Cubic AlP3N4 from first principles

This crystal was built from AlB3N4 (P-43m; itself made from BN by substitution) by replacing B by P.

The geometry is from PBEsol (Quantum ESPRESSO, 80 Ry cutoff) under symmetry constraints. Values from the machine-learned potential PET-OMat-S follow a separate relaxation.

Computing times, on virtual CPUs of a shared server
Method | k-points | One run
PBEsol (Quantum ESPRESSO) | 10×10×10 | 2.7 min on 2 CPUs
MS2 (GPAW) | 10×10×10 | not given
PET-OMat-S | n/a | under 1 s on 1 CPU
One run is the wall time to compute the 8-atom cell from scratch, at fixed geometry with those k-points, plus any analysis of its bands, orbitals and charges, which differs between methods.

A machine-learned potential finds that this structure, once disturbed, distorts and gains at least 844 meV per atom. The density of states is a broadened average over interpolated bands, and can be 20% or more from the value at the Fermi level itself. The formation energy's elemental references include orthorhombic P.

The crystal is cubic (P-43m). Its primitive cell in POSCAR format:
AlP3N4
1.0
4.4806 0 0
0 4.4806 0
0 0 4.4806
P N Al
3 4 1
Direct
0.5 0 0
0 0 0.5
0 0.5 0
0.7617 0.2383 0.2383
0.2383 0.2383 0.7617
0.7617 0.7617 0.7617
0.2383 0.7617 0.2383
0.5 0.5 0.5

At 0 K, PBEsol finds it unstable, with imaginary vibration at the zone centre (down to 626i cm⁻¹). In PBEsol it is unstable against its elements.

Method | Formation energy (eV/atom) | Volume per atom (Å³) | Density of states at E_F (states/eV per atom) | Highest phonon at Γ (cm⁻¹)
PBEsol | 0.467 | 11.24 | 0.33 | 454
PET-OMat-S | 0.587 | 11.99 | n/a | 446

It has no band gap in PBEsol, and the states at the Fermi level are mainly N p, P p and P s. Local-orbital vdW-DF in the program SIESTA disagrees on the volume per atom, giving 12.94 Å³.